Relaxed structures: MgHg3Zn2Te6

In MgHg3Zn2Te6, one Hg atom in 9 (site 1 of 3) was replaced by Al, Ga or In. All runs used one cell of 36 atoms, in which the atoms and the lattice relaxed.

MgHg3Zn2Te6 (P3m1), relaxed in r2SCAN:
{"group": "P3m1", "cell": {"a": 4.524, "c": 22.236}, "sites": [["Hg", "1a", 0, 0, 0.0013], ["Hg", "1b", "1/3", "2/3", 0.1754], ["Hg", "1c", "2/3", "1/3", 0.8271], ["Mg", "1b", "1/3", "2/3", 0.6575], ["Te", "1a", 0, 0, 0.3761], ["Te", "1a", 0, 0, 0.8744], ["Te", "1b", "1/3", "2/3", 0.0486], ["Te", "1b", "1/3", "2/3", 0.5313], ["Te", "1c", "2/3", "1/3", 0.2223], ["Te", "1c", "2/3", "1/3", 0.6996], ["Zn", "1a", 0, 0, 0.4953], ["Zn", "1c", "2/3", "1/3", 0.3413]]}

MgHg3Zn2Te6 (P3m1), relaxed in r2SCAN+D3(BJ):
{"group": "P3m1", "cell": {"a": 4.495, "c": 22.108}, "sites": [["Hg", "1a", 0, 0, 0.0012], ["Hg", "1b", "1/3", "2/3", 0.1754], ["Hg", "1c", "2/3", "1/3", 0.8268], ["Mg", "1b", "1/3", "2/3", 0.6573], ["Te", "1a", 0, 0, 0.3761], ["Te", "1a", 0, 0, 0.8744], ["Te", "1b", "1/3", "2/3", 0.0487], ["Te", "1b", "1/3", "2/3", 0.5312], ["Te", "1c", "2/3", "1/3", 0.2225], ["Te", "1c", "2/3", "1/3", 0.6994], ["Zn", "1a", 0, 0, 0.4955], ["Zn", "1c", "2/3", "1/3", 0.3416]]}

Al substituting for Hg (site 1 of 3) in MgHg3Zn2Te6 (P3m1), 1 in 9, relaxed in r2SCAN:
{"group": "P31m", "cell": {"a": 7.842, "c": 22.177}, "sites": [["Al", "1a", 0, 0, 0.9967], ["Hg", "2b", "1/3", "2/3", 0.9989], ["Hg", "3c", 0, 0.3332, 0.1721], ["Hg", "3c", 0, 0.6806, 0.8241], ["Mg", "3c", 0, 0.6648, 0.3425], ["Te", "1a", 0, 0, 0.1164], ["Te", "1a", 0, 0, 0.6253], ["Te", "2b", "1/3", "2/3", 0.126], ["Te", "2b", "1/3", "2/3", 0.6242], ["Te", "3c", 0, 0.3305, 0.3001], ["Te", "3c", 0, 0.3427, 0.7789], ["Te", "3c", 0, 0.6668, 0.4689], ["Te", "3c", 0, 0.6864, 0.9539], ["Zn", "1a", 0, 0, 0.5051], ["Zn", "2b", "1/3", "2/3", 0.5046], ["Zn", "3c", 0, 0.3341, 0.6592]]}

Al substituting for Hg (site 1 of 3) in MgHg3Zn2Te6 (P3m1), 1 in 9, relaxed in PBEsol:
{"group": "P31m", "cell": {"a": 7.819, "c": 21.8}, "sites": [["Al", "1a", 0, 0, 0.0031], ["Hg", "2b", "1/3", "2/3", 0.0009], ["Hg", "3c", 0, 0.3241, 0.1776], ["Hg", "3c", 0, 0.6676, 0.8297], ["Mg", "3c", 0, 0.3354, 0.6574], ["Te", "1a", 0, 0, 0.3733], ["Te", "1a", 0, 0, 0.8813], ["Te", "2b", "1/3", "2/3", 0.3741], ["Te", "2b", "1/3", "2/3", 0.8731], ["Te", "3c", 0, 0.3167, 0.0457], ["Te", "3c", 0, 0.3334, 0.5295], ["Te", "3c", 0, 0.66, 0.2204], ["Te", "3c", 0, 0.6695, 0.701], ["Zn", "1a", 0, 0, 0.4949], ["Zn", "2b", "1/3", "2/3", 0.4953], ["Zn", "3c", 0, 0.666, 0.3424]]}

Al substituting for Hg (site 1 of 3) in MgHg3Zn2Te6 (P3m1), 1 in 9, relaxed in r2SCAN+D3(BJ):
{"group": "P31m", "cell": {"a": 7.792, "c": 22.041}, "sites": [["Al", "1a", 0, 0, 0.0035], ["Hg", "2b", "1/3", "2/3", 0.0014], ["Hg", "3c", 0, 0.3195, 0.1759], ["Hg", "3c", 0, 0.6674, 0.8277], ["Mg", "3c", 0, 0.3354, 0.6573], ["Te", "1a", 0, 0, 0.3747], ["Te", "1a", 0, 0, 0.8836], ["Te", "2b", "1/3", "2/3", 0.3758], ["Te", "2b", "1/3", "2/3", 0.8742], ["Te", "3c", 0, 0.314, 0.0462], ["Te", "3c", 0, 0.3331, 0.5309], ["Te", "3c", 0, 0.6571, 0.2212], ["Te", "3c", 0, 0.6696, 0.6997], ["Zn", "1a", 0, 0, 0.4949], ["Zn", "2b", "1/3", "2/3", 0.4956], ["Zn", "3c", 0, 0.6659, 0.341]]}

Ga substituting for Hg (site 1 of 3) in MgHg3Zn2Te6 (P3m1), 1 in 9, relaxed in r2SCAN:
{"group": "P31m", "cell": {"a": 7.84, "c": 22.189}, "sites": [["Ga", "1a", 0, 0, 0.0048], ["Hg", "2b", "1/3", "2/3", 0.0001], ["Hg", "3c", 0, 0.3322, 0.1756], ["Hg", "3c", 0, 0.6706, 0.8279], ["Mg", "3c", 0, 0.3343, 0.6575], ["Te", "1a", 0, 0, 0.3756], ["Te", "1a", 0, 0, 0.8819], ["Te", "2b", "1/3", "2/3", 0.3756], ["Te", "2b", "1/3", "2/3", 0.8736], ["Te", "3c", 0, 0.3224, 0.0466], ["Te", "3c", 0, 0.3338, 0.5312], ["Te", "3c", 0, 0.666, 0.2213], ["Te", "3c", 0, 0.6681, 0.7], ["Zn", "1a", 0, 0, 0.4954], ["Zn", "2b", "1/3", "2/3", 0.4953], ["Zn", "3c", 0, 0.6664, 0.3409]]}

Ga substituting for Hg (site 1 of 3) in MgHg3Zn2Te6 (P3m1), 1 in 9, relaxed in PBEsol:
{"group": "P31m", "cell": {"a": 7.787, "c": 21.937}, "sites": [["Ga", "1a", 0, 0, 0.005], ["Hg", "2b", "1/3", "2/3", 0.0005], ["Hg", "3c", 0, 0.3309, 0.176], ["Hg", "3c", 0, 0.67, 0.8287], ["Mg", "3c", 0, 0.3345, 0.6571], ["Te", "1a", 0, 0, 0.3747], ["Te", "1a", 0, 0, 0.8816], ["Te", "2b", "1/3", "2/3", 0.3748], ["Te", "2b", "1/3", "2/3", 0.8738], ["Te", "3c", 0, 0.324, 0.0467], ["Te", "3c", 0, 0.3338, 0.5299], ["Te", "3c", 0, 0.665, 0.221], ["Te", "3c", 0, 0.6684, 0.7009], ["Zn", "1a", 0, 0, 0.4952], ["Zn", "2b", "1/3", "2/3", 0.4951], ["Zn", "3c", 0, 0.6664, 0.3414]]}

Ga substituting for Hg (site 1 of 3) in MgHg3Zn2Te6 (P3m1), 1 in 9, relaxed in r2SCAN+D3(BJ):
{"group": "P31m", "cell": {"a": 7.789, "c": 22.058}, "sites": [["Ga", "1a", 0, 0, 0.9949], ["Hg", "2b", "1/3", "2/3", 0], ["Hg", "3c", 0, 0.3289, 0.1723], ["Hg", "3c", 0, 0.668, 0.8246], ["Mg", "3c", 0, 0.6655, 0.3426], ["Te", "1a", 0, 0, 0.1176], ["Te", "1a", 0, 0, 0.6244], ["Te", "2b", "1/3", "2/3", 0.1265], ["Te", "2b", "1/3", "2/3", 0.6243], ["Te", "3c", 0, 0.3317, 0.3002], ["Te", "3c", 0, 0.3342, 0.7785], ["Te", "3c", 0, 0.6662, 0.4689], ["Te", "3c", 0, 0.6777, 0.9533], ["Zn", "1a", 0, 0, 0.5045], ["Zn", "2b", "1/3", "2/3", 0.5046], ["Zn", "3c", 0, 0.3336, 0.6588]]}

In substituting for Hg (site 1 of 3) in MgHg3Zn2Te6 (P3m1), 1 in 9, relaxed in r2SCAN:
{"group": "P31m", "cell": {"a": 7.888, "c": 22.185}, "sites": [["Hg", "2b", "1/3", "2/3", 0.9982], ["Hg", "3c", 0, 0.3343, 0.179], ["Hg", "3c", 0, 0.666, 0.8269], ["In", "1a", 0, 0, 0.0037], ["Mg", "3c", 0, 0.3339, 0.6572], ["Te", "1a", 0, 0, 0.376], ["Te", "1a", 0, 0, 0.8744], ["Te", "2b", "1/3", "2/3", 0.3757], ["Te", "2b", "1/3", "2/3", 0.8721], ["Te", "3c", 0, 0.3337, 0.5308], ["Te", "3c", 0, 0.337, 0.0489], ["Te", "3c", 0, 0.6673, 0.6988], ["Te", "3c", 0, 0.6677, 0.2221], ["Zn", "1a", 0, 0, 0.4958], ["Zn", "2b", "1/3", "2/3", 0.4956], ["Zn", "3c", 0, 0.6668, 0.3419]]}

In substituting for Hg (site 1 of 3) in MgHg3Zn2Te6 (P3m1), 1 in 9, relaxed in PBEsol:
{"group": "P31m", "cell": {"a": 7.836, "c": 21.938}, "sites": [["Hg", "2b", "1/3", "2/3", 0.9988], ["Hg", "3c", 0, 0.3323, 0.1791], ["Hg", "3c", 0, 0.6655, 0.8277], ["In", "1a", 0, 0, 0.0037], ["Mg", "3c", 0, 0.334, 0.6568], ["Te", "1a", 0, 0, 0.3751], ["Te", "1a", 0, 0, 0.874], ["Te", "2b", "1/3", "2/3", 0.375], ["Te", "2b", "1/3", "2/3", 0.8724], ["Te", "3c", 0, 0.3336, 0.5295], ["Te", "3c", 0, 0.3378, 0.049], ["Te", "3c", 0, 0.6662, 0.2219], ["Te", "3c", 0, 0.6674, 0.6996], ["Zn", "1a", 0, 0, 0.4956], ["Zn", "2b", "1/3", "2/3", 0.4955], ["Zn", "3c", 0, 0.6667, 0.3425]]}

In substituting for Hg (site 1 of 3) in MgHg3Zn2Te6 (P3m1), 1 in 9, relaxed in r2SCAN+D3(BJ):
{"group": "P31m", "cell": {"a": 7.838, "c": 22.057}, "sites": [["Hg", "2b", "1/3", "2/3", 0.002], ["Hg", "3c", 0, 0.3334, 0.1735], ["Hg", "3c", 0, 0.6651, 0.8211], ["In", "1a", 0, 0, 0.9959], ["Mg", "3c", 0, 0.6661, 0.343], ["Te", "1a", 0, 0, 0.1254], ["Te", "1a", 0, 0, 0.6239], ["Te", "2b", "1/3", "2/3", 0.1281], ["Te", "2b", "1/3", "2/3", 0.6242], ["Te", "3c", 0, 0.332, 0.7775], ["Te", "3c", 0, 0.3326, 0.3016], ["Te", "3c", 0, 0.662, 0.9508], ["Te", "3c", 0, 0.6662, 0.4694], ["Zn", "1a", 0, 0, 0.504], ["Zn", "2b", "1/3", "2/3", 0.5042], ["Zn", "3c", 0, 0.3332, 0.6577]]}
